Relaxed structures: Sr2HfSnO6

The amount of F in Sr2HfSnO6 was varied, by putting it in place of one O atom (3-fold site) in cells of 40 and 10 atoms. In each cell the atoms and the lattice relaxed.

F substituting for O (3-fold site) in Sr2HfSnO6 (C2/m), 4.17% F, spin-polarized, relaxed in r2SCAN:
40
Lattice="-3.3822 5.7785 4.7176 3.3822 5.7785 -4.7176 -6.6616 5.7785 -4.7631" pbc="T T T"
F -3.134 11.557 -6.54
Sr -3.332 8.644 -5.867
O -5.541 10.119 -5.753
O -5.541 12.995 -5.753
O -5.517 7.229 -5.73
O -0.553 7.217 -5.725
Sn -6.657 8.649 -4.758
Sn -6.657 14.465 -4.758
O -2.734 7.216 -3.75
O -2.848 10.086 -3.758
O -2.848 13.028 -3.758
Sr -4.9 5.779 -3.667
O 2.215 7.226 -3.747
Sr 0.058 8.692 -3.601
Sr -4.977 11.557 -3.602
O -0.284 5.779 -3.214
O -5.268 8.581 -3.208
O -5.268 14.533 -3.208
Hf -3.323 2.891 -2.372
Hf 1.536 5.779 -2.432
Hf -3.323 8.666 -2.372
Hf -8.33 11.557 -2.393
O -1.382 2.83 -1.544
O -1.382 8.727 -1.544
O -6.442 11.557 -1.534
Sr -1.712 11.557 -1.151
Sr -1.708 5.779 -1.126
Sr -6.714 8.691 -1.15
O -3.786 4.3 -0.975
O -3.786 7.257 -0.975
O -8.899 10.107 -1.012
O -3.936 10.118 -1.008
Sn -5.037 11.557 -0.038
Sn -4.944 5.779 0.063
O -1.074 4.331 0.995
O -1.074 7.226 0.995
O -6.116 10.119 0.967
O -1.167 10.109 0.971
Sr -3.324 8.643 1.117
O -3.567 5.779 1.608

F substituting for O (3-fold site) in Sr2HfSnO6 (C2/m), 4.17% F, spin-polarized, relaxed in LDA:
40
Lattice="-3.3462 5.7024 4.6629 3.3462 5.7024 -4.6629 -6.5723 5.7024 -4.6947" pbc="T T T"
F -3.061 11.405 -6.466
Sr -3.291 8.527 -5.783
O -5.439 9.986 -5.657
O -5.439 12.824 -5.657
O -5.409 7.13 -5.634
O -0.508 7.126 -5.636
Sn -6.566 8.531 -4.69
Sn -6.566 14.278 -4.69
O -2.716 7.126 -3.715
O 2.17 7.129 -3.712
O -2.854 9.955 -3.739
O -2.854 12.855 -3.739
Sr -4.825 5.702 -3.616
Sr 0.07 8.579 -3.566
Sr -4.913 11.405 -3.564
O -0.293 5.702 -3.14
O -5.214 8.454 -3.127
O -5.214 14.355 -3.127
Hf 1.524 5.702 -2.394
Hf -8.224 11.405 -2.355
Hf -3.279 2.85 -2.34
Hf -3.279 8.554 -2.34
O -1.347 2.776 -1.556
O -1.347 8.629 -1.556
O -6.339 11.405 -1.539
Sr -1.69 5.702 -1.101
Sr -6.637 8.58 -1.12
Sr -1.694 11.405 -1.122
O -8.756 9.977 -0.972
O -3.854 9.981 -0.973
O -3.71 4.247 -0.944
O -3.71 7.158 -0.944
Sn -4.971 11.405 -0.032
Sn -4.892 5.702 0.066
O -6.062 9.981 0.948
O -1.088 4.275 0.966
O -1.088 7.129 0.966
O -1.176 9.979 0.951
Sr -3.276 8.528 1.097
O -3.545 5.702 1.626

F substituting for O (3-fold site) in Sr2HfSnO6 (C2/m), 16.7% F, relaxed in r2SCAN:
10
Lattice="5.2148 -2.9254 0.1073 5.2148 2.9254 0.1073 1.782 -2.9254 4.8537" pbc="T T T"
Sn 5.318 0 0.234
O 3.941 -1.484 1.068
Sr 1.873 0 1.114
O 9.156 -1.441 1.175
O 6.665 0 1.867
Hf 8.585 0 2.549
F 5.44 -2.925 3.046
O 3.105 -1.509 3.925
Sr 10.372 -2.925 3.959
O 8.32 -1.416 4.032

F substituting for O (3-fold site) in Sr2HfSnO6 (C2/m), 16.7% F, relaxed in LDA:
10
Lattice="5.141 -2.8852 0.0898 5.141 2.8852 0.0898 1.7421 -2.8852 4.7761" pbc="T T T"
Sn 5.234 0 0.203
O 3.863 -1.463 1.024
O 9.004 -1.422 1.114
Sr 1.843 0 1.089
O 6.553 0 1.843
Hf 8.458 0 2.486
F 5.377 -2.885 2.981
Sr 10.208 -2.885 3.871
O 3.07 -1.486 3.867
O 8.211 -1.399 3.957
